Relaxed structures: Ge4S2SeTe

Films of Ge4S2SeTe with (010) faces were cut to different thicknesses. Each has the bulk's composition, and bare surfaces. Indices refer to the conventional cell of the ordered crystal (P21/m). The in-plane lattice was held at the bulk's, and all atoms relaxed.

The (010) surface of Ge4S2SeTe (P21/m), 3.9 Å film, relaxed in PBEsol:
16
Lattice="11.199 0.0055 0 -0.2315 7.8641 0 0 0 14.9595" pbc="T T F"
Te 6.891 2.871 6.308
Ge 9.492 6.853 6.607
Ge 9.878 2.923 6.658
S 6.876 6.824 6.693
Se 1.213 6.926 6.652
Ge 4.013 2.943 6.794
Ge 3.904 7.009 6.767
S 1.28 2.959 6.893
S 9.688 4.911 8.066
Ge 7.063 0.86 8.192
Ge 6.955 4.927 8.166
Se 9.755 0.944 8.308
S 4.092 1.046 8.267
Ge 1.09 4.946 8.302
Ge 1.475 1.017 8.353
Te 4.076 4.999 8.652

The (010) surface of Ge4S2SeTe (P21/m), 5.9 Å film, relaxed in PBEsol:
24
Lattice="11.199 0.0055 0 -0.2315 7.8641 0 0 0 16.9191" pbc="T T F"
Te 7.094 2.963 6.362
Ge 3.74 2.671 6.627
Se 1.355 6.735 6.558
Ge 3.691 6.979 6.576
S 1.529 2.754 6.709
Ge 9.623 3.134 6.69
S 7.068 6.886 6.73
Ge 9.284 6.903 6.663
S 4.128 0.924 8.46
Ge 7.016 0.945 8.46
Ge 1.391 0.96 8.46
Se 9.796 1.083 8.46
Ge 1.286 4.889 8.46
Te 4.157 4.884 8.46
Ge 7.032 4.987 8.46
S 9.695 5.021 8.46
S 1.529 2.754 10.21
Ge 9.623 3.134 10.229
S 7.068 6.886 10.189
Ge 3.74 2.671 10.292
Ge 9.284 6.903 10.256
Ge 3.691 6.979 10.343
Se 1.355 6.735 10.361
Te 7.094 2.963 10.557

The (010) surface of Ge4S2SeTe (P21/m), 7.8 Å film, relaxed in PBEsol:
32
Lattice="11.199 0.0055 0 -0.2315 7.8641 0 0 0 18.8786" pbc="T T F"
Te 6.817 2.881 6.202
S 6.855 6.825 6.545
Ge 9.761 3.004 6.643
Ge 9.324 6.834 6.586
Se 1.155 6.931 6.585
Ge 3.892 2.815 6.705
Ge 3.736 7.115 6.672
S 1.212 2.954 6.759
Ge 6.876 0.876 8.078
Ge 6.899 4.931 8.06
Ge 1.088 4.929 8.228
S 9.597 4.925 8.152
Ge 1.295 1.047 8.284
S 4.055 1.036 8.331
Se 9.671 0.986 8.257
Te 4.019 4.977 8.428
Te 6.948 2.893 10.45
S 6.913 6.834 10.548
Ge 9.672 6.823 10.594
Se 1.296 6.884 10.621
S 1.371 2.944 10.727
Ge 9.879 2.941 10.65
Ge 4.069 2.938 10.818
Ge 4.091 6.993 10.8
S 9.755 4.916 12.12
Ge 7.231 0.754 12.207
Ge 1.206 4.865 12.236
Ge 7.075 5.055 12.173
Se 9.813 0.939 12.294
Ge 1.643 1.036 12.293
S 4.113 1.045 12.334
Te 4.151 4.989 12.676

The (010) surface of Ge4S2SeTe (P21/m), 9.8 Å film, relaxed in PBEsol:
40
Lattice="11.199 0.0055 0 -0.2315 7.8641 0 0 0 20.8382" pbc="T T F"
Te 7.031 2.881 6.339
Ge 3.76 2.725 6.621
Se 1.3 6.883 6.591
Ge 3.721 7.14 6.591
Ge 9.669 3.029 6.711
S 7.08 6.796 6.668
Ge 9.369 6.824 6.667
S 1.452 2.851 6.751
Ge 6.915 0.88 8.289
Te 4.155 4.95 8.336
Ge 7.01 4.959 8.322
Ge 1.353 1.025 8.395
S 4.162 1.001 8.385
Se 9.805 1.01 8.414
Ge 1.214 4.918 8.372
S 9.733 4.926 8.367
S 1.502 2.932 10.419
Ge 3.787 2.89 10.419
Te 7.027 2.875 10.419
Ge 9.646 3.001 10.419
Se 1.369 6.8 10.419
S 7.086 6.771 10.419
Ge 9.35 6.842 10.419
Ge 3.789 6.99 10.419
Ge 1.353 1.025 12.443
Se 9.805 1.01 12.424
Ge 6.915 0.88 12.549
S 4.162 1.001 12.453
Ge 1.214 4.918 12.466
Te 4.155 4.95 12.502
S 9.733 4.926 12.471
Ge 7.01 4.959 12.516
S 1.452 2.851 14.088
Ge 9.669 3.029 14.127
Ge 3.76 2.725 14.217
S 7.08 6.796 14.17
Ge 9.369 6.824 14.171
Se 1.3 6.883 14.247
Ge 3.721 7.14 14.247
Te 7.031 2.881 14.499
